Relaxed structures: YRuCu

Biaxial strain was applied to YRuCu in the (001) plane. Positive strain is tensile. The atoms and the rest of the lattice relaxed, so that the only stress is the imposed one.

YRuCu (Imma), relaxed in r2SCAN:
{"group": "Imma", "cell": {"a": 5.082, "b": 5.151, "c": 7.778}, "sites": [["Cu", "4c", 0.25, 0.25, 0.25], ["Ru", "4a", 0, 0, 0], ["Y", "4e", 0, 0.25, 0.6275]]}

YRuCu (Imma), relaxed in PBEsol:
{"group": "Imma", "cell": {"a": 5.041, "b": 5.129, "c": 7.678}, "sites": [["Cu", "4c", 0.25, 0.25, 0.25], ["Ru", "4a", 0, 0, 0], ["Y", "4e", 0, 0.25, 0.6273]]}

YRuCu (Imma), relaxed in r2SCAN+SOC:
{"group": "Imma", "cell": {"a": 5.084, "b": 5.152, "c": 7.775}, "sites": [["Cu", "4c", 0.25, 0.25, 0.25], ["Ru", "4a", 0, 0, 0], ["Y", "4e", 0, 0.25, 0.6276]]}

YRuCu (Imma), relaxed in HSE06:
{"group": "Imma", "cell": {"a": 5.051, "b": 5.099, "c": 7.963}, "sites": [["Cu", "4c", 0.25, 0.25, 0.25], ["Ru", "4a", 0, 0, 0], ["Y", "4e", 0, 0.25, 0.6275]]}

YRuCu (Imma), relaxed in HISS:
{"group": "Imma", "cell": {"a": 5.045, "b": 5.068, "c": 8.027}, "sites": [["Cu", "4c", 0.25, 0.25, 0.25], ["Ru", "4a", 0, 0, 0], ["Y", "4e", 0, 0.25, 0.6279]]}

YRuCu (Imma), -2% biaxial strain in the (001) plane, relaxed in r2SCAN:
{"group": "Imma", "cell": {"a": 4.98, "b": 5.048, "c": 7.97}, "sites": [["Cu", "4c", 0.25, 0.25, 0.25], ["Ru", "4a", 0, 0, 0], ["Y", "4e", 0, 0.25, 0.6271]]}

YRuCu (Imma), -2% biaxial strain in the (001) plane, relaxed in PBEsol:
{"group": "Imma", "cell": {"a": 4.94, "b": 5.027, "c": 7.866}, "sites": [["Cu", "4c", 0.25, 0.25, 0.25], ["Ru", "4a", 0, 0, 0], ["Y", "4e", 0, 0.25, 0.6269]]}

YRuCu (Imma), -2% biaxial strain in the (001) plane, relaxed in HSE06:
{"group": "Imma", "cell": {"a": 4.949, "b": 4.997, "c": 8.15}, "sites": [["Cu", "4c", 0.25, 0.25, 0.25], ["Ru", "4a", 0, 0, 0], ["Y", "4e", 0, 0.25, 0.6268]]}

YRuCu (Imma), -1% biaxial strain in the (001) plane, relaxed in r2SCAN:
{"group": "Imma", "cell": {"a": 5.031, "b": 5.1, "c": 7.873}, "sites": [["Cu", "4c", 0.25, 0.25, 0.25], ["Ru", "4a", 0, 0, 0], ["Y", "4e", 0, 0.25, 0.6273]]}

YRuCu (Imma), -1% biaxial strain in the (001) plane, relaxed in PBEsol:
{"group": "Imma", "cell": {"a": 4.99, "b": 5.078, "c": 7.771}, "sites": [["Cu", "4c", 0.25, 0.25, 0.25], ["Ru", "4a", 0, 0, 0], ["Y", "4e", 0, 0.25, 0.6271]]}

YRuCu (Imma), -1% biaxial strain in the (001) plane, relaxed in HSE06:
{"group": "Imma", "cell": {"a": 5.0, "b": 5.048, "c": 8.056}, "sites": [["Cu", "4c", 0.25, 0.25, 0.25], ["Ru", "4a", 0, 0, 0], ["Y", "4e", 0, 0.25, 0.6271]]}

YRuCu (Imma), +1% biaxial strain in the (001) plane, relaxed in r2SCAN:
{"group": "Imma", "cell": {"a": 5.133, "b": 5.203, "c": 7.684}, "sites": [["Cu", "4c", 0.25, 0.25, 0.25], ["Ru", "4a", 0, 0, 0], ["Y", "4e", 0, 0.25, 0.6279]]}

YRuCu (Imma), +1% biaxial strain in the (001) plane, relaxed in PBEsol:
{"group": "Imma", "cell": {"a": 5.091, "b": 5.18, "c": 7.586}, "sites": [["Cu", "4c", 0.25, 0.25, 0.25], ["Ru", "4a", 0, 0, 0], ["Y", "4e", 0, 0.25, 0.6276]]}

YRuCu (Imma), +1% biaxial strain in the (001) plane, relaxed in HSE06:
{"group": "Imma", "cell": {"a": 5.101, "b": 5.15, "c": 7.871}, "sites": [["Cu", "4c", 0.25, 0.25, 0.25], ["Ru", "4a", 0, 0, 0], ["Y", "4e", 0, 0.25, 0.628]]}

YRuCu (Imma), +2% biaxial strain in the (001) plane, relaxed in r2SCAN:
{"group": "Imma", "cell": {"a": 5.184, "b": 5.254, "c": 7.588}, "sites": [["Cu", "4c", 0.25, 0.25, 0.25], ["Ru", "4a", 0, 0, 0], ["Y", "4e", 0, 0.25, 0.6283]]}

YRuCu (Imma), +2% biaxial strain in the (001) plane, relaxed in PBEsol:
{"group": "Imma", "cell": {"a": 5.141, "b": 5.232, "c": 7.493}, "sites": [["Cu", "4c", 0.25, 0.25, 0.25], ["Ru", "4a", 0, 0, 0], ["Y", "4e", 0, 0.25, 0.628]]}

YRuCu (Imma), +2% biaxial strain in the (001) plane, relaxed in r2SCAN+SOC:
{"group": "Imma", "cell": {"a": 5.186, "b": 5.255, "c": 7.585}, "sites": [["Cu", "4c", 0.25, 0.25, 0.25], ["Ru", "4a", 0, 0, 0], ["Y", "4e", 0, 0.25, 0.6283]]}

YRuCu (Imma), +2% biaxial strain in the (001) plane, relaxed in HSE06:
{"group": "Imma", "cell": {"a": 5.151, "b": 5.201, "c": 7.777}, "sites": [["Cu", "4c", 0.25, 0.25, 0.25], ["Ru", "4a", 0, 0, 0], ["Y", "4e", 0, 0.25, 0.6286]]}

YRuCu (Imma), +2% biaxial strain in the (001) plane, relaxed in HISS:
{"group": "Imma", "cell": {"a": 5.146, "b": 5.17, "c": 7.848}, "sites": [["Cu", "4c", 0.25, 0.25, 0.25], ["Ru", "4a", 0, 0, 0], ["Y", "4e", 0, 0.25, 0.629]]}

YRuCu (Imma), +2% biaxial strain in the (001) plane, other dimensions held, relaxed in r2SCAN:
{"group": "Imma", "cell": {"a": 5.184, "b": 5.254, "c": 7.778}, "sites": [["Cu", "4c", 0.25, 0.25, 0.25], ["Ru", "4a", 0, 0, 0], ["Y", "4e", 0, 0.25, 0.6281]]}

YRuCu (Imma), +2% biaxial strain in the (001) plane, other dimensions held, relaxed in PBEsol:
{"group": "Imma", "cell": {"a": 5.141, "b": 5.232, "c": 7.678}, "sites": [["Cu", "4c", 0.25, 0.25, 0.25], ["Ru", "4a", 0, 0, 0], ["Y", "4e", 0, 0.25, 0.6278]]}

YRuCu (Imma), +2% biaxial strain in the (001) plane, other dimensions held, relaxed in HSE06:
{"group": "Imma", "cell": {"a": 5.151, "b": 5.201, "c": 7.963}, "sites": [["Cu", "4c", 0.25, 0.25, 0.25], ["Ru", "4a", 0, 0, 0], ["Y", "4e", 0, 0.25, 0.6281]]}
